Relaxed structures: Sc3InN

In Sc3InN, every In atom was replaced by Al, Y or Ag. Each began in the structure of Sc3InN, and the atoms and the lattice relaxed within its symmetry.

Sc3AlN (Pm-3m), relaxed in PBEsol (our DFT code):
{"group": "Pm-3m", "cell": {"a": 4.371}, "sites": [["Al", "1a", 0, 0, 0], ["N", "1b", 0.5, 0.5, 0.5], ["Sc", "3c", 0, 0.5, 0.5]]}

Sc3YN (Pm-3m), relaxed in PBEsol (our DFT code):
{"group": "Pm-3m", "cell": {"a": 4.577}, "sites": [["N", "1b", 0.5, 0.5, 0.5], ["Sc", "3c", 0, 0.5, 0.5], ["Y", "1a", 0, 0, 0]]}

Sc3AgN (Pm-3m), unstable to distortion according to a learned potential, relaxed in LDA (GPAW):
{"group": "Pm-3m", "cell": {"a": 4.328}, "sites": [["Ag", "1a", 0, 0, 0], ["N", "1b", 0.5, 0.5, 0.5], ["Sc", "3c", 0, 0.5, 0.5]]}

Sc3AgN (Pm-3m), unstable to distortion according to a learned potential, relaxed in r2SCAN (our DFT code):
{"group": "Pm-3m", "cell": {"a": 4.42}, "sites": [["Ag", "1a", 0, 0, 0], ["N", "1b", 0.5, 0.5, 0.5], ["Sc", "3c", 0, 0.5, 0.5]]}

Sc3AgN (Pm-3m), held on the lattice of Sc3InN, relaxed in PBEsol (our DFT code):
{"group": "Pm-3m", "cell": {"a": 4.416}, "sites": [["Ag", "1a", 0, 0, 0], ["N", "1b", 0.5, 0.5, 0.5], ["Sc", "3c", 0, 0.5, 0.5]]}

Sc3AgN (Pm-3m), held on the lattice of Sc3InN, relaxed in LDA (GPAW):
{"group": "Pm-3m", "cell": {"a": 4.364}, "sites": [["Ag", "1a", 0, 0, 0], ["N", "1b", 0.5, 0.5, 0.5], ["Sc", "3c", 0, 0.5, 0.5]]}

Sc3AgN (Pm-3m), held on the lattice of Sc3InN, relaxed in r2SCAN (our DFT code):
{"group": "Pm-3m", "cell": {"a": 4.455}, "sites": [["Ag", "1a", 0, 0, 0], ["N", "1b", 0.5, 0.5, 0.5], ["Sc", "3c", 0, 0.5, 0.5]]}
